Orthorhombic Co4PdIn3 from first principles

Co4PdIn3 was built from Pd5In3 (Cmmm) by replacing 80% of the Pd by Co in an ordered pattern.

r2SCAN: meta-GGA DFT (our DFT code), gave the structure
PBEsol: plane-wave DFT (our DFT code), relaxed for itself
PET-OMat-S: machine-learned potential, relaxed for itself

Computing times, on virtual CPUs of a shared AMD EPYC server
Method | k-points | One run
r2SCAN (our DFT code) | 7×7×9 | 2.7 min on 1 CPU
PBEsol (our DFT code) | 7×7×9 | 1.8 min on 1 CPU
r2SCAN+rVV10 (our DFT code) | 7×7×9 | 88 s on 1 CPU
PET-OMat-S | n/a | under 1 s on 1 CPU
PBEsol+DMFT (w2dynamics) | 8×8×8 | not given
One run is the wall time to compute the 8-atom cell from scratch, at fixed geometry with those k-points, plus any analysis of its bands, orbitals and charges, which differs between methods. DMFT's k-points and times are for primitive cells, which can have fewer atoms, and one run covers its bands and all the iterations of its loop.

The cell's proportions changed by 22% as it relaxed. A machine-learned potential finds that this structure, once disturbed, distorts and gains at least 23 meV per atom. r2SCAN tends to overstate a metal's moments. The spins were started parallel, and another order may lie lower.

The crystal is orthorhombic (Cmmm). Its primitive cell in POSCAR format:
Co4PdIn3
1.0
3.0567 -4.3595 0
3.0567 4.3595 0
0 0 4.481
Pd Co In
1 4 3
Direct
0 0 0
0 0.5 0
0.5 0 0
0.3003 0.3003 0.5
0.6997 0.6997 0.5
0.5 0.5 0
0.7836 0.2164 0.5
0.2164 0.7836 0.5

Formation energy (eV/atom): r2SCAN gives 0.143, PBEsol gives 0.113, PET-OMat-S gives 0.125
Spin moment per atom (μB): r2SCAN gives 0.71, PBEsol gives 0.35
Volume per atom (Å³): r2SCAN gives 14.93, PBEsol gives 14.06, PET-OMat-S gives 14.76
Bulk modulus (GPa): r2SCAN gives 117, PBEsol gives 151, PET-OMat-S gives 130

It has no band gap in r2SCAN, and the states at the Fermi level are mainly Co d. In Quantum ESPRESSO, PBEsol gives a spin moment per atom of 0.41 μB (while in our DFT code it gives 0.35 μB). The hybrid HSEsol in our DFT code has no result, as it relaxes the crystal to another structure. Dynamical mean-field theory (PBEsol+DMFT in w2dynamics; U = 7.3 eV and J = 0.88 eV on Co d; U = 5.1 eV and J = 0.7 eV on Pd d) describes the paramagnet at 600 K. Such results depend on U and J. The paramagnet is a Fermi liquid. It has a mass enhancement of 2.5 and unscreened d moments of up to 0.9 μB.

At 0 K, PET-OMat-S finds it unstable, with imaginary vibration in a supercell of 64 atoms (down to 47i cm⁻¹). In r2SCAN it is unstable against its elements.